Relaxed structures: Pb4SnS5

Films of Pb4SnS5 with (110) faces were cut to different thicknesses. Each has the bulk's composition, and bare surfaces. Indices refer to the conventional cell of the ordered crystal (I4/m). On the cubic axes of the simpler crystal in which Sn and Pb aren't told apart, (110) is of the type {210}. The in-plane lattice was held at the bulk's, and all atoms relaxed.

The (110) surface of Pb4SnS5 (I4/m), 6.6 Å film, relaxed in HSE06:
10
Lattice="5.9367 0 0 -2.9683 6.6417 0 0 0 18.2364" pbc="T T F"
S 0 5.34 6.657
Pb 2.968 5.294 6.738
Pb 0 2.838 7.657
S 2.968 2.888 8
S 0 0 9.118
Sn 2.968 0 9.118
S 0 3.753 10.237
Pb 2.968 3.804 10.579
Pb 0 1.348 11.499
S 2.968 1.302 11.579

The (110) surface of Pb4SnS5 (I4/m), 6.6 Å film, relaxed in PBEsol:
10
Lattice="5.8692 0 0 -2.9346 6.5677 0 0 0 18.2364" pbc="T T F"
Pb 2.935 5.223 6.743
S 0 5.295 6.664
Pb 0 2.78 7.671
S 2.935 2.813 8.011
S 0 0 9.118
Sn 2.935 0 9.118
S 0 3.755 10.226
Pb 2.935 3.788 10.565
Pb 0 1.345 11.493
S 2.935 1.272 11.573

The (110) surface of Pb4SnS5 (I4/m), 6.6 Å film, relaxed in r2SCAN:
10
Lattice="5.9416 0 0 -2.9708 6.647 0 0 0 18.2364" pbc="T T F"
Pb 2.971 5.3 6.731
S 0 5.352 6.658
Pb 0 2.83 7.646
S 2.971 2.889 8.005
S 0 0 9.118
Sn 2.971 0 9.118
S 0 3.758 10.231
Pb 2.971 3.817 10.591
Pb 0 1.347 11.506
S 2.971 1.295 11.578

The (110) surface of Pb4SnS5 (I4/m), 6.6 Å film, relaxed in r2SCAN+rVV10:
10
Lattice="5.9092 0 0 -2.9546 6.6105 0 0 0 18.2364" pbc="T T F"
S 0 5.328 6.662
Pb 2.955 5.273 6.73
Pb 0 2.8 7.643
S 2.955 2.866 8.016
S 0 0 9.118
Sn 2.955 0 9.118
S 0 3.744 10.22
Pb 2.955 3.81 10.593
Pb 0 1.337 11.506
S 2.955 1.283 11.575

The (110) surface of Pb4SnS5 (I4/m), 13.1 Å film, relaxed in HSE06:
20
Lattice="5.9367 0 0 -2.9683 6.6417 0 0 0 24.8041" pbc="T T F"
Pb 2.968 5.633 6.499
S 0 5.595 6.585
S 2.968 3.194 7.411
Pb 0 3.088 7.559
Sn 2.968 0.054 8.941
S 0 0.003 9.082
S 0 4.265 10.073
Pb 2.968 4.05 10.211
Pb 0 1.226 11.775
S 2.968 1.239 11.989
S 2.968 5.403 12.815
Pb 0 5.416 13.029
Pb 2.968 2.592 14.593
S 0 2.377 14.731
S 0 6.639 15.722
Sn 2.968 6.588 15.864
Pb 0 3.554 17.245
S 2.968 3.447 17.393
S 0 1.046 18.219
Pb 2.968 1.008 18.305

The (110) surface of Pb4SnS5 (I4/m), 13.1 Å film, relaxed in PBEsol:
20
Lattice="5.8692 0 0 -2.9346 6.5677 0 0 0 24.8041" pbc="T T F"
S 0 5.329 6.697
Pb 2.935 5.258 6.665
S 2.935 2.816 7.739
Pb 0 2.827 7.793
Sn 0 6.561 9.003
S 2.935 6.516 9.111
S 0 4.024 10.301
Pb 2.935 3.911 10.417
S 2.935 1.247 11.812
Pb 0 1.251 11.754
S 2.935 5.321 12.992
Pb 0 5.317 13.05
Pb 2.935 2.657 14.387
S 0 2.543 14.503
S 2.935 0.052 15.693
Sn 0 0.007 15.801
Pb 0 3.74 17.011
S 2.935 3.752 17.065
S 0 1.238 18.107
Pb 2.935 1.31 18.139

The (110) surface of Pb4SnS5 (I4/m), 13.1 Å film, relaxed in r2SCAN:
20
Lattice="5.9416 0 0 -2.9708 6.647 0 0 0 24.8041" pbc="T T F"
Pb 2.971 5.644 6.494
S 0 5.595 6.596
S 2.971 3.188 7.396
Pb 0 3.064 7.559
Sn 2.971 0.05 8.945
S 2.971 6.645 9.086
S 0 4.252 10.082
Pb 2.971 4.02 10.219
Pb 0 1.239 11.767
S 2.971 1.25 12.002
S 2.971 5.397 12.802
Pb 0 5.408 13.037
Pb 2.971 2.627 14.585
S 0 2.395 14.722
S 2.971 0.002 15.718
Sn 2.971 6.597 15.859
Pb 0 3.583 17.245
S 2.971 3.459 17.408
S 0 1.052 18.208
Pb 2.971 1.003 18.311

The (110) surface of Pb4SnS5 (I4/m), 13.1 Å film, relaxed in r2SCAN+rVV10:
20
Lattice="5.9092 0 0 -2.9546 6.6105 0 0 0 24.8041" pbc="T T F"
Pb 2.955 5.54 6.548
S 0 5.506 6.648
S 2.955 3.085 7.481
Pb 0 2.968 7.627
Sn 2.955 0.025 8.979
S 2.955 6.591 9.113
S 0 4.171 10.145
Pb 2.955 3.954 10.281
Pb 0 1.248 11.761
S 2.955 1.253 11.966
S 2.955 5.358 12.838
Pb 0 5.363 13.043
Pb 2.955 2.656 14.523
S 0 2.439 14.659
S 2.955 0.02 15.691
Sn 2.955 6.585 15.825
Pb 0 3.642 17.177
S 2.955 3.526 17.323
S 0 1.105 18.156
Pb 2.955 1.07 18.256

The (110) surface of Pb4SnS5 (I4/m), 19.7 Å film, relaxed in HSE06:
30
Lattice="5.9367 0 0 -2.9683 6.6417 0 0 0 31.3719" pbc="T T F"
Pb 2.968 5.293 6.481
S 0 5.343 6.565
S 2.968 2.88 7.62
Pb 0 2.824 7.653
Sn 0 6.511 8.86
S 2.968 6.499 8.913
S 0 4.038 10.139
Pb 2.968 3.946 10.245
Pb 0 1.27 11.764
S 2.968 1.306 11.854
Pb 0 5.367 13.05
S 2.968 5.381 13.059
S 0 2.553 14.278
Pb 2.968 2.644 14.313
Sn 0 0 15.686
S 2.968 0 15.686
Pb 0 3.998 17.059
S 2.968 4.088 17.093
S 0 1.261 18.313
Pb 2.968 1.274 18.321
S 0 5.335 19.518
Pb 2.968 5.371 19.608
Pb 0 2.696 21.126
S 2.968 2.604 21.233
S 0 0.143 22.459
Sn 2.968 0.13 22.512
Pb 2.968 3.818 23.719
S 0 3.762 23.752
S 2.968 1.299 24.807
Pb 0 1.349 24.89

The (110) surface of Pb4SnS5 (I4/m), 19.7 Å film, relaxed in PBEsol:
30
Lattice="5.8692 0 0 -2.9346 6.5677 0 0 0 31.3719" pbc="T T F"
Pb 2.935 5.231 6.662
S 0 5.332 6.7
Pb 0 2.811 7.804
S 2.935 2.788 7.807
Sn 2.935 0.001 8.991
S 2.935 6.517 9.059
S 0 3.991 10.305
Pb 2.935 3.929 10.424
Pb 0 1.307 11.765
S 2.935 1.309 11.821
Pb 0 5.291 13.074
S 2.935 5.319 13.115
S 0 2.567 14.339
Pb 2.935 2.631 14.353
Sn 0 0 15.686
S 2.935 0 15.686
Pb 0 3.937 17.019
S 2.935 4 17.032
S 0 1.249 18.257
Pb 2.935 1.277 18.298
S 0 5.259 19.551
Pb 2.935 5.261 19.607
Pb 0 2.638 20.948
S 2.935 2.577 21.066
S 0 0.051 22.313
Sn 0 6.567 22.381
S 0 3.78 23.565
Pb 2.935 3.756 23.568
S 2.935 1.236 24.672
Pb 0 1.337 24.71

The (110) surface of Pb4SnS5 (I4/m), 19.7 Å film, relaxed in r2SCAN:
30
Lattice="5.9416 0 0 -2.9708 6.647 0 0 0 31.3719" pbc="T T F"
Pb 2.971 5.313 6.487
S 0 5.362 6.575
Pb 0 2.817 7.647
S 2.971 2.884 7.622
Sn 0 6.533 8.869
S 2.971 6.521 8.928
S 0 4.036 10.145
Pb 2.971 3.94 10.267
Pb 0 1.277 11.744
S 2.971 1.313 11.847
Pb 0 5.362 13.048
S 2.971 5.384 13.061
S 0 2.561 14.284
Pb 2.971 2.652 14.323
Sn 0 0 15.686
S 2.971 0 15.686
Pb 0 3.995 17.049
S 2.971 4.086 17.087
S 0 1.263 18.311
Pb 2.971 1.285 18.324
S 0 5.334 19.525
Pb 2.971 5.37 19.628
Pb 0 2.707 21.105
S 2.971 2.611 21.227
S 0 0.126 22.444
Sn 2.971 0.114 22.503
S 0 3.763 23.75
Pb 2.971 3.83 23.725
S 2.971 1.285 24.797
Pb 0 1.334 24.885

The (110) surface of Pb4SnS5 (I4/m), 19.7 Å film, relaxed in r2SCAN+rVV10:
30
Lattice="5.9092 0 0 -2.9546 6.6105 0 0 0 31.3719" pbc="T T F"
S 0 5.343 6.639
Pb 2.955 5.278 6.556
Pb 0 2.789 7.701
S 2.955 2.844 7.694
Sn 0 6.528 8.928
S 2.955 6.505 8.988
S 0 4 10.204
Pb 2.955 3.914 10.34
Pb 0 1.279 11.746
S 2.955 1.309 11.851
Pb 0 5.317 13.058
S 2.955 5.349 13.082
S 0 2.557 14.302
Pb 2.955 2.641 14.343
Sn 0 0 15.686
S 2.955 0 15.686
Pb 0 3.97 17.029
S 2.955 4.053 17.07
S 0 1.262 18.289
Pb 2.955 1.294 18.314
S 0 5.301 19.521
Pb 2.955 5.331 19.626
Pb 0 2.697 21.032
S 2.955 2.61 21.168
S 0 0.105 22.383
Sn 2.955 0.083 22.444
S 0 3.767 23.678
Pb 2.955 3.821 23.67
S 2.955 1.267 24.732
Pb 0 1.332 24.816
